Relaxed structures: In7NAs6

In In7NAs6, every In atom was replaced by Al or Ga. Each began in the structure of In7NAs6, and the atoms and the lattice relaxed within its symmetry.

Al7NAs6 (R3m), unstable to distortion according to a learned potential, relaxed in PBEsol:
{"group": "R3m", "cell": {"a": 3.898, "c": 66.878}, "sites": [["Al", "3a", 0, 0, 0.0314], ["Al", "3a", 0, 0, 0.1807], ["Al", "3a", 0, 0, 0.3145], ["Al", "3a", 0, 0, 0.4642], ["Al", "3a", 0, 0, 0.6131], ["Al", "3a", 0, 0, 0.7478], ["Al", "3a", 0, 0, 0.8971], ["As", "3a", 0, 0, 0.1441], ["As", "3a", 0, 0, 0.4276], ["As", "3a", 0, 0, 0.5767], ["As", "3a", 0, 0, 0.7112], ["As", "3a", 0, 0, 0.8605], ["As", "3a", 0, 0, 0.9948], ["N", "3a", 0, 0, 0.2864]]}
